Relaxed structures: Sn3ZnO4

Biaxial strain was applied to a sheet of Sn3ZnO4 in its plane. Positive strain is tensile. Only the atoms relaxed in the strained cells.

A sheet of Sn3ZnO4, +1.5% biaxial strain in its plane, relaxed in PBEsol (VASP):
8
Lattice="7.3863 0 0 0 4.0705 0 0 0 15.3731" pbc="T T F"
Sn 3.693 2.035 6.497
Zn 0 2.035 7.405
O 3.693 0 7.504
O 0 0 7.762
O 1.917 2.035 7.807
O 5.469 2.035 7.807
Sn 1.944 0 8.847
Sn 5.442 0 8.847

A sheet of Sn3ZnO4, +3% biaxial strain in its plane, relaxed in PBEsol (VASP):
8
Lattice="7.4954 0 0 0 4.1306 0 0 0 15.3731" pbc="T T F"
Sn 3.748 2.065 6.521
Zn 0 2.065 7.431
O 3.748 0 7.513
O 0 0 7.764
O 1.93 2.065 7.799
O 5.565 2.065 7.799
Sn 1.964 0 8.824
Sn 5.532 0 8.824

A sheet of Sn3ZnO4, +4.5% biaxial strain in its plane, relaxed in PBEsol (VASP):
8
Lattice="7.6046 0 0 0 4.1908 0 0 0 15.3731" pbc="T T F"
Sn 3.802 2.095 6.547
O 3.802 0 7.521
Zn 0 2.095 7.454
O 0 0 7.764
O 1.941 2.095 7.794
O 5.664 2.095 7.794
Sn 1.981 0 8.801
Sn 5.623 0 8.801
